Relaxed structures: Fe6Pt2PdNi

The amount of Ga in Fe6Pt2PdNi was varied, by putting it in place of one Pt atom (site 2 of 2) in cells of 40 and 20 atoms. In each cell the atoms and the lattice relaxed.

Fe6Pt2PdNi (P4mm), spin-polarized, relaxed in r2SCAN:
{"group": "P4mm", "cell": {"a": 2.724, "c": 17.56}, "sites": [["Fe", "1a", 0, 0, 0.0935], ["Fe", "1a", 0, 0, 0.3041], ["Fe", "1a", 0, 0, 0.4893], ["Fe", "1a", 0, 0, 0.7013], ["Fe", "1a", 0, 0, 0.9114], ["Fe", "1b", 0.5, 0.5, 0.0025], ["Ni", "1b", 0.5, 0.5, 0.3987], ["Pd", "1b", 0.5, 0.5, 0.594], ["Pt", "1b", 0.5, 0.5, 0.1968], ["Pt", "1b", 0.5, 0.5, 0.8083]]}

Fe6Pt2PdNi (P4mm), spin-polarized, relaxed in r2SCAN+rVV10:
{"group": "P4mm", "cell": {"a": 2.711, "c": 17.526}, "sites": [["Fe", "1a", 0, 0, 0.0937], ["Fe", "1a", 0, 0, 0.3045], ["Fe", "1a", 0, 0, 0.4894], ["Fe", "1a", 0, 0, 0.7008], ["Fe", "1a", 0, 0, 0.9112], ["Fe", "1b", 0.5, 0.5, 0.0025], ["Ni", "1b", 0.5, 0.5, 0.3987], ["Pd", "1b", 0.5, 0.5, 0.594], ["Pt", "1b", 0.5, 0.5, 0.1972], ["Pt", "1b", 0.5, 0.5, 0.8078]]}

Ga substituting for Pt (site 2 of 2) in Fe6Pt2PdNi (P4mm), 12.5% Ga, spin-polarized, relaxed in r2SCAN:
{"group": "I4mm", "cell": {"a": 5.408, "c": 35.496}, "sites": [["Fe", "2a", 0, 0, 0.2515], ["Fe", "2a", 0, 0, 0.7519], ["Fe", "4b", 0, 0.5, 0.2516], ["Fe", "8c", 0.2466, 0.2466, 0.7059], ["Fe", "8c", 0.2473, 0.2473, 0.0999], ["Fe", "8c", 0.2481, 0.2481, 0.4946], ["Fe", "8c", 0.2495, 0.2495, 0.7973], ["Fe", "8c", 0.2499, 0.2499, 0.4022], ["Ga", "2a", 0, 0, 0.6517], ["Ni", "2a", 0, 0, 0.4488], ["Ni", "2a", 0, 0, 0.9492], ["Ni", "4b", 0, 0.5, 0.449], ["Pd", "2a", 0, 0, 0.0462], ["Pd", "2a", 0, 0, 0.5477], ["Pd", "4b", 0, 0.5, 0.047], ["Pt", "2a", 0, 0, 0.1546], ["Pt", "2a", 0, 0, 0.3488], ["Pt", "2a", 0, 0, 0.8491], ["Pt", "4b", 0, 0.5, 0.1539], ["Pt", "4b", 0, 0.5, 0.3489]]}

Ga substituting for Pt (site 2 of 2) in Fe6Pt2PdNi (P4mm), 12.5% Ga, spin-polarized, relaxed in PBEsol:
{"group": "I4mm", "cell": {"a": 5.334, "c": 34.924}, "sites": [["Fe", "2a", 0, 0, 0.2502], ["Fe", "2a", 0, 0, 0.7512], ["Fe", "4b", 0, 0.5, 0.251], ["Fe", "8c", 0.2473, 0.2473, 0.7074], ["Fe", "8c", 0.2492, 0.2492, 0.601], ["Fe", "8c", 0.2494, 0.2494, 0.2951], ["Fe", "8c", 0.2497, 0.2497, 0.9948], ["Fe", "8c", 0.2498, 0.2498, 0.9019], ["Ga", "2a", 0, 0, 0.6541], ["Ni", "2a", 0, 0, 0.4485], ["Ni", "2a", 0, 0, 0.9485], ["Ni", "4b", 0, 0.5, 0.4484], ["Pd", "2a", 0, 0, 0.0483], ["Pd", "2a", 0, 0, 0.5478], ["Pd", "4b", 0, 0.5, 0.0481], ["Pt", "2a", 0, 0, 0.155], ["Pt", "2a", 0, 0, 0.3481], ["Pt", "2a", 0, 0, 0.8478], ["Pt", "4b", 0, 0.5, 0.1547], ["Pt", "4b", 0, 0.5, 0.348]]}

Ga substituting for Pt (site 2 of 2) in Fe6Pt2PdNi (P4mm), 12.5% Ga, spin-polarized, relaxed in r2SCAN+rVV10:
{"group": "I4mm", "cell": {"a": 5.386, "c": 35.379}, "sites": [["Fe", "2a", 0, 0, 0.2515], ["Fe", "2a", 0, 0, 0.7519], ["Fe", "4b", 0, 0.5, 0.2516], ["Fe", "8c", 0.2465, 0.2465, 0.7059], ["Fe", "8c", 0.2476, 0.2476, 0.0999], ["Fe", "8c", 0.2483, 0.2483, 0.4946], ["Fe", "8c", 0.2496, 0.2496, 0.7972], ["Fe", "8c", 0.2499, 0.2499, 0.4023], ["Ga", "2a", 0, 0, 0.6517], ["Ni", "2a", 0, 0, 0.4488], ["Ni", "2a", 0, 0, 0.9491], ["Ni", "4b", 0, 0.5, 0.449], ["Pd", "2a", 0, 0, 0.0464], ["Pd", "2a", 0, 0, 0.5476], ["Pd", "4b", 0, 0.5, 0.0471], ["Pt", "2a", 0, 0, 0.1546], ["Pt", "2a", 0, 0, 0.3489], ["Pt", "2a", 0, 0, 0.8491], ["Pt", "4b", 0, 0.5, 0.1538], ["Pt", "4b", 0, 0.5, 0.3489]]}

Ga substituting for Pt (site 2 of 2) in Fe6Pt2PdNi (P4mm), 25% Ga, spin-polarized, relaxed in r2SCAN:
20
Lattice="-2.6835 2.6835 0 -2.6835 -2.6835 0 2.6835 0 17.9486" pbc="T T T"
Fe -1.342 -1.342 0.063
Fe -1.342 1.342 0.071
Fe -2.684 0 1.707
Fe 0 0 1.707
Pt -1.342 -1.342 3.562
Pt -1.342 1.342 3.562
Fe -2.684 0 5.472
Fe 0 0 5.472
Ni -1.342 -1.342 7.141
Ni -1.342 1.342 7.139
Fe -2.684 0 8.778
Fe 0 0 8.778
Pd -1.342 -1.342 10.652
Pd -1.342 1.342 10.672
Fe -2.684 0 12.548
Fe 0 0 12.548
Ga -1.342 -1.342 14.426
Pt -1.342 1.342 14.501
Fe -2.684 0 16.369
Fe 0 0 16.369

Ga substituting for Pt (site 2 of 2) in Fe6Pt2PdNi (P4mm), 25% Ga, spin-polarized, relaxed in PBEsol:
20
Lattice="-2.6527 2.6527 0 -2.6527 -2.6527 0 2.6527 0 17.5439" pbc="T T T"
Fe -1.326 -1.326 0.023
Fe -1.326 1.326 0.002
Fe -2.653 0 1.572
Fe 0 0 1.572
Pt -1.326 -1.326 3.436
Pt -1.326 1.326 3.43
Fe -2.653 0 5.327
Fe 0 0 5.327
Ni -1.326 -1.326 6.966
Ni -1.326 1.326 6.959
Fe -2.653 0 8.596
Fe 0 0 8.596
Pd -1.326 -1.326 10.459
Pd -1.326 1.326 10.482
Fe -2.653 0 12.322
Fe 0 0 12.322
Ga -1.326 -1.326 14.188
Pt -1.326 1.326 14.212
Fe -2.653 0 16.052
Fe 0 0 16.052

Ga substituting for Pt (site 2 of 2) in Fe6Pt2PdNi (P4mm), 25% Ga, spin-polarized, relaxed in r2SCAN+rVV10:
20
Lattice="-2.6722 2.6722 0 -2.6722 -2.6722 0 2.6722 0 17.9003" pbc="T T T"
Fe -1.336 -1.336 0.059
Fe -1.336 1.336 0.068
Fe -2.672 0 1.702
Fe 0 0 1.702
Pt -1.336 -1.336 3.554
Pt -1.336 1.336 3.555
Fe -2.672 0 5.461
Fe 0 0 5.461
Ni -1.336 -1.336 7.124
Ni -1.336 1.336 7.12
Fe -2.672 0 8.757
Fe 0 0 8.757
Pd -1.336 -1.336 10.625
Pd -1.336 1.336 10.644
Fe -2.672 0 12.514
Fe 0 0 12.514
Ga -1.336 -1.336 14.386
Pt -1.336 1.336 14.457
Fe -2.672 0 16.321
Fe 0 0 16.321
